Relaxed structures: Li4RuH6

One point defect at a time was put into Li4RuH6: Li vacancy (6-fold site); Ru-on-Li antisite (8-fold site); Ru vacancy. The perfect cell has 44 atoms. Its lattice was held, and the atoms relaxed.

Li4RuH6 (R-3c), relaxed in r2SCAN (our DFT code):
{"group": "R-3c", "cell": {"a": 8.103, "c": 9.876}, "sites": [["H", "36f", 0.0412, 0.1886, 0.8998], ["Li", "6a", 0, 0, 0.25], ["Li", "18e", 0, 0.384, 0.75], ["Ru", "6b", 0, 0, 0]]}

Li4RuH6 (R-3c), relaxed in AM05 (Quantum ESPRESSO):
{"group": "R-3c", "cell": {"a": 8.083, "c": 9.913}, "sites": [["H", "36f", 0.0407, 0.189, 0.4005], ["Li", "6a", 0, 0, 0.25], ["Li", "18e", 0, 0.3869, 0.25], ["Ru", "6b", 0, 0, 0]]}

A neutral Li vacancy (6-fold site) in Li4RuH6 (R-3c), 44-atom cell, spin-polarized, relaxed in r2SCAN (our DFT code) (doubtful):
{"group": "R32", "cell": {"a": 8.103, "c": 19.752}, "sites": [["H", "18f", 0.0395, 0.1854, 0.6726], ["H", "18f", 0.0432, 0.1887, 0.1769], ["H", "18f", 0.0433, 0.8427, 0.4213], ["H", "18f", 0.0451, 0.8556, 0.924], ["Li", "3a", 0, 0, 0], ["Li", "6c", 0, 0, 0.2511], ["Li", "9d", 0, 0.6205, 0], ["Li", "9e", 0, 0.6367, 0.5], ["Li", "18f", 0.0031, 0.3848, 0.2435], ["Ru", "6c", 0, 0, 0.1264], ["Ru", "6c", 0, 0, 0.3788]]}

A neutral Li vacancy (6-fold site) in Li4RuH6 (R-3c), 44-atom cell, spin-polarized, relaxed in PBEsol (our DFT code):
{"group": "R32", "cell": {"a": 8.043, "c": 19.7}, "sites": [["H", "18f", 0.0382, 0.186, 0.6721], ["H", "18f", 0.0411, 0.1891, 0.1772], ["H", "18f", 0.043, 0.8528, 0.9238], ["H", "18f", 0.043, 0.8398, 0.4212], ["Li", "3a", 0, 0, 0], ["Li", "6c", 0, 0, 0.2518], ["Li", "9d", 0, 0.6218, 0], ["Li", "9e", 0, 0.639, 0.5], ["Li", "18f", 0.0025, 0.3826, 0.2436], ["Ru", "6c", 0, 0, 0.1266], ["Ru", "6c", 0, 0, 0.3796]]}

A neutral Ru-on-Li antisite (8-fold site) in Li4RuH6 (R-3c), 44-atom cell, spin-polarized, relaxed in r2SCAN (our DFT code):
{"group": "C2", "cell": {"a": 13.974, "b": 8.103, "c": 8.077, "beta": 125.05}, "sites": [["H", "4c", 0.0186, 0.6902, 0.2667], ["H", "4c", 0.0253, 0.1614, 0.7689], ["H", "4c", 0.0771, 0.4412, 0.9399], ["H", "4c", 0.0994, 0.5153, 0.6717], ["H", "4c", 0.1046, 0.9983, 0.1833], ["H", "4c", 0.1105, 0.9592, 0.4838], ["H", "4c", 0.1351, 0.3088, 0.2501], ["H", "4c", 0.1423, 0.2454, 0.5604], ["H", "4c", 0.1499, 0.7304, 0.0786], ["H", "4c", 0.1614, 0.7879, 0.7984], ["H", "4c", 0.2309, 0.585, 0.4946], ["H", "4c", 0.2356, 0.0562, 0.9869], ["Li", "2a", 0, 0.6283, 0], ["Li", "2b", 0, 0.1206, 0.5], ["Li", "2b", 0, 0.734, 0.5], ["Li", "4c", 0.0629, 0.4402, 0.3726], ["Li", "4c", 0.0631, 0.9333, 0.8823], ["Li", "4c", 0.1862, 0.3079, 0.8821], ["Li", "4c", 0.1883, 0.8136, 0.3734], ["Li", "4c", 0.2378, 0.5068, 0.2457], ["Li", "4c", 0.2416, 0.1284, 0.2332], ["Ru", "2a", 0, 0.3058, 0], ["Ru", "4c", 0.1217, 0.1232, 0.3694], ["Ru", "4c", 0.1229, 0.6229, 0.8725]]}

A neutral Ru-on-Li antisite (8-fold site) in Li4RuH6 (R-3c), 44-atom cell, spin-polarized, relaxed in PBEsol (our DFT code):
{"group": "C2", "cell": {"a": 13.93, "b": 8.043, "c": 8.043, "beta": 125.26}, "sites": [["H", "4c", 0.0199, 0.6926, 0.2713], ["H", "4c", 0.0259, 0.1801, 0.8131], ["H", "4c", 0.0687, 0.4445, 0.9315], ["H", "4c", 0.0989, 0.5145, 0.6706], ["H", "4c", 0.1037, 0.9581, 0.4753], ["H", "4c", 0.109, 0.9917, 0.1865], ["H", "4c", 0.1386, 0.3061, 0.2472], ["H", "4c", 0.1391, 0.2465, 0.5542], ["H", "4c", 0.1501, 0.7315, 0.0794], ["H", "4c", 0.1624, 0.7891, 0.8007], ["H", "4c", 0.2325, 0.5742, 0.4834], ["H", "4c", 0.2361, 0.0542, 0.983], ["Li", "2a", 0, 0.63, 0], ["Li", "2b", 0, 0.1233, 0.5], ["Li", "2b", 0, 0.7424, 0.5], ["Li", "4c", 0.0629, 0.9342, 0.8862], ["Li", "4c", 0.0671, 0.4436, 0.3775], ["Li", "4c", 0.1853, 0.3078, 0.8801], ["Li", "4c", 0.1885, 0.8092, 0.3755], ["Li", "4c", 0.2386, 0.5011, 0.245], ["Li", "4c", 0.2399, 0.1271, 0.2273], ["Ru", "2a", 0, 0.3032, 0], ["Ru", "4c", 0.1217, 0.1212, 0.3652], ["Ru", "4c", 0.1218, 0.6231, 0.8718]]}

A neutral Ru vacancy in Li4RuH6 (R-3c), 44-atom cell, relaxed in r2SCAN (our DFT code):
{"group": "R-3", "cell": {"a": 8.103, "c": 19.752}, "sites": [["H", "18f", 0.0193, 0.1792, 0.5503], ["H", "18f", 0.028, 0.2086, 0.0566], ["H", "18f", 0.0312, 0.8518, 0.8043], ["H", "18f", 0.0898, 0.8979, 0.2997], ["Li", "6c", 0, 0, 0.1132], ["Li", "6c", 0, 0, 0.3747], ["Li", "18f", 0.0133, 0.3791, 0.1212], ["Li", "18f", 0.0361, 0.4121, 0.626], ["Ru", "3b", 0, 0, 0.5], ["Ru", "6c", 0, 0, 0.2475]]}

A neutral Ru vacancy in Li4RuH6 (R-3c), 44-atom cell, relaxed in PBEsol (our DFT code):
{"group": "R-3", "cell": {"a": 8.043, "c": 19.7}, "sites": [["H", "18f", 0.0197, 0.8432, 0.8036], ["H", "18f", 0.0252, 0.1836, 0.5502], ["H", "18f", 0.0265, 0.206, 0.0561], ["H", "18f", 0.0784, 0.8844, 0.3003], ["Li", "6c", 0, 0, 0.1142], ["Li", "6c", 0, 0, 0.3751], ["Li", "18f", 0.01, 0.3788, 0.1218], ["Li", "18f", 0.0303, 0.4056, 0.6261], ["Ru", "3b", 0, 0, 0.5], ["Ru", "6c", 0, 0, 0.2484]]}

A neutral Ru vacancy in Li4RuH6 (R-3c), 44-atom cell, relaxed in AM05 (Quantum ESPRESSO):
{"group": "R-3", "cell": {"a": 8.083, "c": 19.825}, "sites": [["H", "18f", 0.0209, 0.8444, 0.803], ["H", "18f", 0.024, 0.1821, 0.5498], ["H", "18f", 0.0287, 0.2075, 0.0564], ["H", "18f", 0.0788, 0.8861, 0.3002], ["Li", "6c", 0, 0, 0.1147], ["Li", "6c", 0, 0, 0.3752], ["Li", "18f", 0.0106, 0.3811, 0.1216], ["Li", "18f", 0.0301, 0.409, 0.626], ["Ru", "3b", 0, 0, 0.5], ["Ru", "6c", 0, 0, 0.2486]]}
